Relaxed structures: B4PAs2Sb

Biaxial strain was applied to B4PAs2Sb in the (100) plane. Positive strain is tensile. Indices refer to the conventional cell of the ordered crystal (Pmm2). On the tetragonal axes of the simpler crystal in which P and As aren't told apart, (100) is of the type {100}. The atoms and the rest of the lattice relaxed, so that the only stress is the imposed one.

B4PAs2Sb (Pmm2), relaxed in r2SCAN (VASP):
{"group": "Pmm2", "cell": {"a": 3.416, "b": 3.419, "c": 9.723}, "sites": [["As", "1a", 0, 0, 0.5095], ["As", "1d", 0.5, 0.5, 0.7546], ["B", "1b", 0, 0.5, 0.1], ["B", "1b", 0, 0.5, 0.6323], ["B", "1c", 0.5, 0, 0.3892], ["B", "1c", 0.5, 0, 0.8783], ["P", "1a", 0, 0, 0.9906], ["Sb", "1d", 0.5, 0.5, 0.2455]]}

B4PAs2Sb (Pmm2), relaxed in PBEsol (VASP):
{"group": "Pmm2", "cell": {"a": 3.407, "b": 3.409, "c": 9.695}, "sites": [["As", "1a", 0, 0, 0.5096], ["As", "1d", 0.5, 0.5, 0.7549], ["B", "1b", 0, 0.5, 0.0994], ["B", "1b", 0, 0.5, 0.6324], ["B", "1c", 0.5, 0, 0.3892], ["B", "1c", 0.5, 0, 0.8787], ["P", "1a", 0, 0, 0.9906], ["Sb", "1d", 0.5, 0.5, 0.2452]]}

B4PAs2Sb (Pmm2), relaxed in PBEsol+D3(BJ) (GPAW):
{"group": "Pmm2", "cell": {"a": 3.376, "b": 3.379, "c": 9.604}, "sites": [["As", "1a", 0, 0, 0.5093], ["As", "1d", 0.5, 0.5, 0.7549], ["B", "1b", 0, 0.5, 0.1001], ["B", "1b", 0, 0.5, 0.6323], ["B", "1c", 0.5, 0, 0.3885], ["B", "1c", 0.5, 0, 0.879], ["P", "1a", 0, 0, 0.9909], ["Sb", "1d", 0.5, 0.5, 0.2452]]}

B4PAs2Sb (Pmm2), relaxed in SCAN+rVV10 (VASP):
{"group": "Pmm2", "cell": {"a": 3.407, "b": 3.409, "c": 9.703}, "sites": [["As", "1a", 0, 0, 0.51], ["As", "1d", 0.5, 0.5, 0.7546], ["B", "1b", 0, 0.5, 0.0991], ["B", "1b", 0, 0.5, 0.6326], ["B", "1c", 0.5, 0, 0.3899], ["B", "1c", 0.5, 0, 0.8782], ["P", "1a", 0, 0, 0.9902], ["Sb", "1d", 0.5, 0.5, 0.2454]]}

B4PAs2Sb (Pmm2), -0.5% biaxial strain in the (100) plane, relaxed in r2SCAN (VASP):
{"group": "Pmm2", "cell": {"a": 3.402, "b": 3.421, "c": 9.674}, "sites": [["As", "1a", 0, 0, 0.4905], ["As", "1d", 0.5, 0.5, 0.2456], ["B", "1b", 0, 0.5, 0.1216], ["B", "1b", 0, 0.5, 0.6106], ["B", "1c", 0.5, 0, 0.3676], ["B", "1c", 0.5, 0, 0.8999], ["P", "1a", 0, 0, 0.0095], ["Sb", "1d", 0.5, 0.5, 0.7547]]}

B4PAs2Sb (Pmm2), -0.5% biaxial strain in the (100) plane, relaxed in PBEsol (VASP):
{"group": "Pmm2", "cell": {"a": 3.392, "b": 3.412, "c": 9.646}, "sites": [["As", "1a", 0, 0, 0.4905], ["As", "1d", 0.5, 0.5, 0.2453], ["B", "1b", 0, 0.5, 0.1211], ["B", "1b", 0, 0.5, 0.6105], ["B", "1c", 0.5, 0, 0.3674], ["B", "1c", 0.5, 0, 0.9005], ["P", "1a", 0, 0, 0.0096], ["Sb", "1d", 0.5, 0.5, 0.7551]]}

B4PAs2Sb (Pmm2), -0.5% biaxial strain in the (100) plane, relaxed in PBEsol+D3(BJ) (GPAW):
{"group": "Pmm2", "cell": {"a": 3.362, "b": 3.382, "c": 9.556}, "sites": [["As", "1a", 0, 0, 0.4908], ["As", "1d", 0.5, 0.5, 0.2453], ["B", "1b", 0, 0.5, 0.1209], ["B", "1b", 0, 0.5, 0.6112], ["B", "1c", 0.5, 0, 0.3676], ["B", "1c", 0.5, 0, 0.8999], ["P", "1a", 0, 0, 0.0093], ["Sb", "1d", 0.5, 0.5, 0.7551]]}

B4PAs2Sb (Pmm2), -0.5% biaxial strain in the (100) plane, relaxed in SCAN+rVV10 (VASP):
{"group": "Pmm2", "cell": {"a": 3.392, "b": 3.412, "c": 9.654}, "sites": [["As", "1a", 0, 0, 0.4901], ["As", "1d", 0.5, 0.5, 0.2455], ["B", "1b", 0, 0.5, 0.1217], ["B", "1b", 0, 0.5, 0.6099], ["B", "1c", 0.5, 0, 0.3673], ["B", "1c", 0.5, 0, 0.9008], ["P", "1a", 0, 0, 0.0099], ["Sb", "1d", 0.5, 0.5, 0.7548]]}

B4PAs2Sb (Pmm2), +0.5% biaxial strain in the (100) plane, relaxed in r2SCAN (VASP):
{"group": "Pmm2", "cell": {"a": 3.412, "b": 3.436, "c": 9.771}, "sites": [["As", "1a", 0, 0, 0.5096], ["As", "1d", 0.5, 0.5, 0.7547], ["B", "1b", 0, 0.5, 0.1], ["B", "1b", 0, 0.5, 0.6321], ["B", "1c", 0.5, 0, 0.3889], ["B", "1c", 0.5, 0, 0.8782], ["P", "1a", 0, 0, 0.9907], ["Sb", "1d", 0.5, 0.5, 0.2457]]}

B4PAs2Sb (Pmm2), +0.5% biaxial strain in the (100) plane, relaxed in PBEsol (VASP):
{"group": "Pmm2", "cell": {"a": 3.401, "b": 3.426, "c": 9.743}, "sites": [["As", "1a", 0, 0, 0.5097], ["As", "1d", 0.5, 0.5, 0.755], ["B", "1b", 0, 0.5, 0.0994], ["B", "1b", 0, 0.5, 0.6323], ["B", "1c", 0.5, 0, 0.3889], ["B", "1c", 0.5, 0, 0.8786], ["P", "1a", 0, 0, 0.9907], ["Sb", "1d", 0.5, 0.5, 0.2454]]}

B4PAs2Sb (Pmm2), +0.5% biaxial strain in the (100) plane, relaxed in PBEsol+D3(BJ) (GPAW):
{"group": "Pmm2", "cell": {"a": 3.371, "b": 3.396, "c": 9.652}, "sites": [["As", "1a", 0, 0, 0.5094], ["As", "1d", 0.5, 0.5, 0.755], ["B", "1b", 0, 0.5, 0.1], ["B", "1b", 0, 0.5, 0.6321], ["B", "1c", 0.5, 0, 0.3882], ["B", "1c", 0.5, 0, 0.8788], ["P", "1a", 0, 0, 0.991], ["Sb", "1d", 0.5, 0.5, 0.2454]]}

B4PAs2Sb (Pmm2), +0.5% biaxial strain in the (100) plane, relaxed in SCAN+rVV10 (VASP):
{"group": "Pmm2", "cell": {"a": 3.402, "b": 3.426, "c": 9.751}, "sites": [["As", "1a", 0, 0, 0.5101], ["As", "1d", 0.5, 0.5, 0.7547], ["B", "1b", 0, 0.5, 0.0991], ["B", "1b", 0, 0.5, 0.6325], ["B", "1c", 0.5, 0, 0.3896], ["B", "1c", 0.5, 0, 0.8781], ["P", "1a", 0, 0, 0.9903], ["Sb", "1d", 0.5, 0.5, 0.2456]]}

B4PAs2Sb (Pmm2), +1% biaxial strain in the (100) plane, relaxed in r2SCAN (VASP):
{"group": "Pmm2", "cell": {"a": 3.407, "b": 3.453, "c": 9.82}, "sites": [["As", "1a", 0, 0, 0.5097], ["As", "1d", 0.5, 0.5, 0.7548], ["B", "1b", 0, 0.5, 0.1], ["B", "1b", 0, 0.5, 0.632], ["B", "1c", 0.5, 0, 0.3887], ["B", "1c", 0.5, 0, 0.8782], ["P", "1a", 0, 0, 0.9908], ["Sb", "1d", 0.5, 0.5, 0.2459]]}

B4PAs2Sb (Pmm2), +1% biaxial strain in the (100) plane, relaxed in PBEsol (VASP):
{"group": "Pmm2", "cell": {"a": 3.397, "b": 3.443, "c": 9.791}, "sites": [["As", "1a", 0, 0, 0.5098], ["As", "1d", 0.5, 0.5, 0.7551], ["B", "1b", 0, 0.5, 0.0993], ["B", "1b", 0, 0.5, 0.6321], ["B", "1c", 0.5, 0, 0.3887], ["B", "1c", 0.5, 0, 0.8785], ["P", "1a", 0, 0, 0.9908], ["Sb", "1d", 0.5, 0.5, 0.2456]]}

B4PAs2Sb (Pmm2), +1% biaxial strain in the (100) plane, relaxed in PBEsol+D3(BJ) (GPAW):
{"group": "Pmm2", "cell": {"a": 3.366, "b": 3.413, "c": 9.7}, "sites": [["As", "1a", 0, 0, 0.5095], ["As", "1d", 0.5, 0.5, 0.7552], ["B", "1b", 0, 0.5, 0.0999], ["B", "1b", 0, 0.5, 0.6319], ["B", "1c", 0.5, 0, 0.3879], ["B", "1c", 0.5, 0, 0.8787], ["P", "1a", 0, 0, 0.9912], ["Sb", "1d", 0.5, 0.5, 0.2456]]}

B4PAs2Sb (Pmm2), +1% biaxial strain in the (100) plane, relaxed in SCAN+rVV10 (VASP):
{"group": "Pmm2", "cell": {"a": 3.398, "b": 3.443, "c": 9.8}, "sites": [["As", "1a", 0, 0, 0.51], ["As", "1d", 0.5, 0.5, 0.7548], ["B", "1b", 0, 0.5, 0.0993], ["B", "1b", 0, 0.5, 0.6321], ["B", "1c", 0.5, 0, 0.3892], ["B", "1c", 0.5, 0, 0.8782], ["P", "1a", 0, 0, 0.9906], ["Sb", "1d", 0.5, 0.5, 0.2459]]}

B4PAs2Sb (Pmm2), +1% biaxial strain in the (100) plane, other dimensions held, relaxed in r2SCAN (VASP):
{"group": "Pmm2", "cell": {"a": 3.416, "b": 3.453, "c": 9.82}, "sites": [["As", "1a", 0, 0, 0.5096], ["As", "1d", 0.5, 0.5, 0.7547], ["B", "1b", 0, 0.5, 0.1001], ["B", "1b", 0, 0.5, 0.632], ["B", "1c", 0.5, 0, 0.3887], ["B", "1c", 0.5, 0, 0.8782], ["P", "1a", 0, 0, 0.9908], ["Sb", "1d", 0.5, 0.5, 0.2458]]}

B4PAs2Sb (Pmm2), +1% biaxial strain in the (100) plane, other dimensions held, relaxed in PBEsol (VASP):
{"group": "Pmm2", "cell": {"a": 3.407, "b": 3.443, "c": 9.791}, "sites": [["As", "1a", 0, 0, 0.5097], ["As", "1d", 0.5, 0.5, 0.755], ["B", "1b", 0, 0.5, 0.0995], ["B", "1b", 0, 0.5, 0.6322], ["B", "1c", 0.5, 0, 0.3887], ["B", "1c", 0.5, 0, 0.8786], ["P", "1a", 0, 0, 0.9908], ["Sb", "1d", 0.5, 0.5, 0.2455]]}

B4PAs2Sb (Pmm2), +1% biaxial strain in the (100) plane, other dimensions held, relaxed in PBEsol+D3(BJ) (GPAW):
{"group": "Pmm2", "cell": {"a": 3.376, "b": 3.413, "c": 9.7}, "sites": [["As", "1a", 0, 0, 0.5095], ["As", "1d", 0.5, 0.5, 0.7551], ["B", "1b", 0, 0.5, 0.1001], ["B", "1b", 0, 0.5, 0.632], ["B", "1c", 0.5, 0, 0.388], ["B", "1c", 0.5, 0, 0.8787], ["P", "1a", 0, 0, 0.9911], ["Sb", "1d", 0.5, 0.5, 0.2455]]}

B4PAs2Sb (Pmm2), +1% biaxial strain in the (100) plane, other dimensions held, relaxed in SCAN+rVV10 (VASP):
{"group": "Pmm2", "cell": {"a": 3.407, "b": 3.443, "c": 9.8}, "sites": [["As", "1a", 0, 0, 0.5099], ["As", "1d", 0.5, 0.5, 0.7547], ["B", "1b", 0, 0.5, 0.0994], ["B", "1b", 0, 0.5, 0.6322], ["B", "1c", 0.5, 0, 0.3892], ["B", "1c", 0.5, 0, 0.8782], ["P", "1a", 0, 0, 0.9906], ["Sb", "1d", 0.5, 0.5, 0.2458]]}
